Relaxed structures: TiTaRu2

Hydrostatic pressure was applied to TiTaRu2. The atoms and the lattice relaxed at each pressure.

TiTaRu2 (P4/mmm), relaxed in PBEsol (Quantum ESPRESSO):
{"group": "P4/mmm", "cell": {"a": 3.073, "c": 6.249}, "sites": [["Ru", "2g", 0, 0, 0.2593], ["Ta", "1c", 0.5, 0.5, 0], ["Ti", "1d", 0.5, 0.5, 0.5]]}

TiTaRu2 (P4/mmm), at 2 GPa, relaxed in PBEsol (Quantum ESPRESSO):
{"group": "P4/mmm", "cell": {"a": 3.064, "c": 6.234}, "sites": [["Ru", "2g", 0, 0, 0.2596], ["Ta", "1c", 0.5, 0.5, 0], ["Ti", "1d", 0.5, 0.5, 0.5]]}

TiTaRu2 (P4/mmm), at 2 GPa, relaxed in PBE (VASP):
{"group": "P4/mmm", "cell": {"a": 3.1, "c": 6.303}, "sites": [["Ru", "2g", 0, 0, 0.2589], ["Ta", "1c", 0.5, 0.5, 0], ["Ti", "1d", 0.5, 0.5, 0.5]]}

TiTaRu2 (P4/mmm), at 2 GPa, relaxed in r2SCAN (VASP):
{"group": "P4/mmm", "cell": {"a": 3.097, "c": 6.241}, "sites": [["Ru", "2g", 0, 0, 0.2578], ["Ta", "1c", 0.5, 0.5, 0], ["Ti", "1d", 0.5, 0.5, 0.5]]}

TiTaRu2 (P4/mmm), at 4 GPa, relaxed in PBEsol (Quantum ESPRESSO):
{"group": "P4/mmm", "cell": {"a": 3.056, "c": 6.221}, "sites": [["Ru", "2g", 0, 0, 0.2599], ["Ta", "1c", 0.5, 0.5, 0], ["Ti", "1d", 0.5, 0.5, 0.5]]}

TiTaRu2 (P4/mmm), at 4 GPa, relaxed in PBE (VASP):
{"group": "P4/mmm", "cell": {"a": 3.091, "c": 6.287}, "sites": [["Ru", "2g", 0, 0, 0.2593], ["Ta", "1c", 0.5, 0.5, 0], ["Ti", "1d", 0.5, 0.5, 0.5]]}

TiTaRu2 (P4/mmm), at 4 GPa, relaxed in r2SCAN (VASP):
{"group": "P4/mmm", "cell": {"a": 3.088, "c": 6.228}, "sites": [["Ru", "2g", 0, 0, 0.2581], ["Ta", "1c", 0.5, 0.5, 0], ["Ti", "1d", 0.5, 0.5, 0.5]]}

TiTaRu2 (P4/mmm), at 8 GPa, relaxed in PBEsol (Quantum ESPRESSO):
{"group": "P4/mmm", "cell": {"a": 3.042, "c": 6.192}, "sites": [["Ru", "2g", 0, 0, 0.2604], ["Ta", "1c", 0.5, 0.5, 0], ["Ti", "1d", 0.5, 0.5, 0.5]]}

TiTaRu2 (P4/mmm), at 8 GPa, relaxed in PBE (VASP):
{"group": "P4/mmm", "cell": {"a": 3.075, "c": 6.257}, "sites": [["Ru", "2g", 0, 0, 0.2599], ["Ta", "1c", 0.5, 0.5, 0], ["Ti", "1d", 0.5, 0.5, 0.5]]}

TiTaRu2 (P4/mmm), at 8 GPa, relaxed in r2SCAN (VASP):
{"group": "P4/mmm", "cell": {"a": 3.072, "c": 6.203}, "sites": [["Ru", "2g", 0, 0, 0.2588], ["Ta", "1c", 0.5, 0.5, 0], ["Ti", "1d", 0.5, 0.5, 0.5]]}
